Relaxed structures: InGa2Al2As5

Films of InGa2Al2As5 with (100) faces were cut to different thicknesses. Each has the bulk's composition, and bare surfaces. Indices refer to the conventional cell of the ordered crystal (I-4m2). The in-plane lattice was held at the bulk's, and all atoms relaxed.

The (100) surface of InGa2Al2As5 (I-4m2), 4.1 Å film, relaxed in PBEsol (VASP):
20
Lattice="4.0697 0 0 0 28.7776 0 0 0 15.0349" pbc="T T F"
As 0 21.696 5.943
As 0 27.35 6.028
As 0 4.866 6.235
As 0 16.278 6.506
As 0 10.097 6.564
Al 2.035 22.628 6.945
In 2.035 28.538 7.067
Al 2.035 5.66 7.356
Ga 2.035 17.271 7.45
Ga 2.035 11.086 7.506
Ga 0 25.475 7.529
Ga 0 2.882 7.585
Al 0 20.048 7.679
In 0 14.15 7.968
Al 0 8.239 8.09
As 2.035 1.889 8.529
As 2.035 24.486 8.471
As 2.035 19.255 8.8
As 2.035 12.961 9.007
As 2.035 7.308 9.092

The (100) surface of InGa2Al2As5 (I-4m2), 6.1 Å film, relaxed in PBEsol (VASP):
30
Lattice="4.0697 0 0 0 28.7776 0 0 0 17.0699" pbc="T T F"
As 0 15.998 6.176
As 0 27.093 6.248
As 0 4.353 6.282
As 0 9.982 6.304
As 0 21.558 6.297
In 2.035 28.568 6.825
Al 2.035 5.557 6.907
Ga 2.035 11.186 6.934
Ga 2.035 17.172 6.875
Al 2.035 22.752 6.928
As 2.035 1.799 8.535
Ga 0 3.259 8.535
As 2.035 7.4 8.535
Al 0 8.852 8.535
As 2.035 13.045 8.535
In 0 14.725 8.535
As 2.035 18.985 8.535
Al 0 20.438 8.535
As 2.035 24.615 8.535
Ga 0 26.082 8.535
Ga 2.035 11.186 10.136
Al 2.035 22.752 10.142
Al 2.035 5.557 10.163
Ga 2.035 17.172 10.194
In 2.035 28.568 10.245
As 0 4.353 10.788
As 0 9.982 10.766
As 0 21.558 10.773
As 0 27.093 10.822
As 0 15.998 10.894

The (100) surface of InGa2Al2As5 (I-4m2), 8.1 Å film, relaxed in PBEsol (VASP):
40
Lattice="4.0697 0 0 0 28.7776 0 0 0 19.1048" pbc="T T F"
As 0 16.028 6.144
As 0 4.388 6.242
As 0 27.071 6.203
As 0 9.997 6.3
As 0 21.537 6.3
In 2.035 28.471 6.949
Al 2.035 5.511 7.007
Ga 2.035 17.124 6.974
Ga 2.035 11.13 7.055
Al 2.035 22.66 7.062
Ga 0 3.144 8.37
Al 0 8.756 8.431
In 0 14.594 8.369
Al 0 20.314 8.435
Ga 0 25.951 8.39
As 2.035 1.74 8.537
As 2.035 7.343 8.602
As 2.035 12.965 8.636
As 2.035 18.902 8.634
As 2.035 24.539 8.603
As 0 4.513 10.471
As 0 10.15 10.502
As 0 21.732 10.503
As 0 27.354 10.469
As 0 16.129 10.567
In 2.035 0.206 10.736
Al 2.035 5.925 10.67
Ga 2.035 11.562 10.715
Ga 2.035 17.532 10.735
Al 2.035 23.145 10.673
Al 0 8.271 12.043
Ga 0 25.519 12.049
Ga 0 2.735 12.131
Al 0 19.9 12.098
In 0 14.082 12.156
As 2.035 7.148 12.805
As 2.035 24.386 12.805
As 2.035 12.682 12.902
As 2.035 18.777 12.863
As 2.035 1.639 12.961
